Relaxed structures: C4H3BrN2

Hydrostatic pressure was applied to C4H3BrN2. The atoms and the lattice relaxed at each pressure.

C4H3BrN2 (P21/c), relaxed in r2SCAN+D3(BJ):
{"group": "P2_1/c", "cell": {"a": 6.1, "b": 12.53, "c": 7.04, "beta": 115.62}, "sites": [["Br", "4e", 0.0825, 0.56, 0.7862], ["C", "4e", 0.1578, 0.7154, 0.3233], ["C", "4e", 0.2649, 0.6865, 0.8259], ["C", "4e", 0.4912, 0.1336, 0.1328], ["C", "4e", 0.4957, 0.1853, 0.647], ["H", "4e", 0.027, 0.2101, 0.1924], ["H", "4e", 0.3904, 0.06, 0.1154], ["H", "4e", 0.401, 0.1112, 0.6418], ["N", "4e", 0.2812, 0.6248, 0.3441], ["N", "4e", 0.3734, 0.224, 0.1267]]}

C4H3BrN2 (P21/c), at 4 GPa, relaxed in r2SCAN+D3(BJ):
{"group": "P2_1/c", "cell": {"a": 5.894, "b": 11.759, "c": 6.378, "beta": 113.84}, "sites": [["Br", "4e", 0.0716, 0.5596, 0.7891], ["C", "4e", 0.1721, 0.7062, 0.3213], ["C", "4e", 0.2741, 0.6871, 0.8285], ["C", "4e", 0.4591, 0.1277, 0.1294], ["C", "4e", 0.4791, 0.1796, 0.639], ["H", "4e", 0.0182, 0.1973, 0.1976], ["H", "4e", 0.3496, 0.0518, 0.1119], ["H", "4e", 0.3882, 0.0985, 0.6304], ["N", "4e", 0.3073, 0.6128, 0.3432], ["N", "4e", 0.3457, 0.2268, 0.1187]]}

C4H3BrN2 (P21/c), at 4 GPa, relaxed in rVV10:
{"group": "P2_1/c", "cell": {"a": 5.889, "b": 11.952, "c": 6.484, "beta": 116.26}, "sites": [["Br", "4e", 0.0805, 0.5524, 0.7904], ["C", "4e", 0.1638, 0.7137, 0.3257], ["C", "4e", 0.2777, 0.6835, 0.8326], ["C", "4e", 0.4726, 0.1822, 0.6361], ["C", "4e", 0.4728, 0.1264, 0.1301], ["H", "4e", 0.0279, 0.2089, 0.189], ["H", "4e", 0.3705, 0.0488, 0.1163], ["H", "4e", 0.3713, 0.1043, 0.6259], ["N", "4e", 0.2897, 0.6177, 0.3444], ["N", "4e", 0.3474, 0.2219, 0.1179]]}

C4H3BrN2 (P21/c), at 6 GPa, relaxed in r2SCAN+D3(BJ):
{"group": "P2_1/c", "cell": {"a": 5.837, "b": 11.55, "c": 6.22, "beta": 113.37}, "sites": [["Br", "4e", 0.0649, 0.5608, 0.7882], ["C", "4e", 0.1752, 0.7029, 0.3183], ["C", "4e", 0.2742, 0.6877, 0.8263], ["C", "4e", 0.451, 0.1266, 0.1328], ["C", "4e", 0.4774, 0.1775, 0.6402], ["H", "4e", 0.0163, 0.1925, 0.2013], ["H", "4e", 0.3386, 0.0506, 0.117], ["H", "4e", 0.3887, 0.0941, 0.6304], ["N", "4e", 0.3147, 0.6092, 0.3398], ["N", "4e", 0.34, 0.2285, 0.1208]]}

C4H3BrN2 (P21/c), at 6 GPa, relaxed in rVV10:
{"group": "P2_1/c", "cell": {"a": 5.846, "b": 11.737, "c": 6.31, "beta": 115.5}, "sites": [["Br", "4e", 0.0743, 0.5534, 0.7888], ["C", "4e", 0.1676, 0.7106, 0.3228], ["C", "4e", 0.2783, 0.6839, 0.8304], ["C", "4e", 0.4639, 0.1254, 0.1316], ["C", "4e", 0.4706, 0.1799, 0.637], ["H", "4e", 0.0252, 0.2045, 0.1927], ["H", "4e", 0.3586, 0.0473, 0.1176], ["H", "4e", 0.3718, 0.0997, 0.6259], ["N", "4e", 0.2979, 0.6141, 0.3423], ["N", "4e", 0.3414, 0.2236, 0.1186]]}
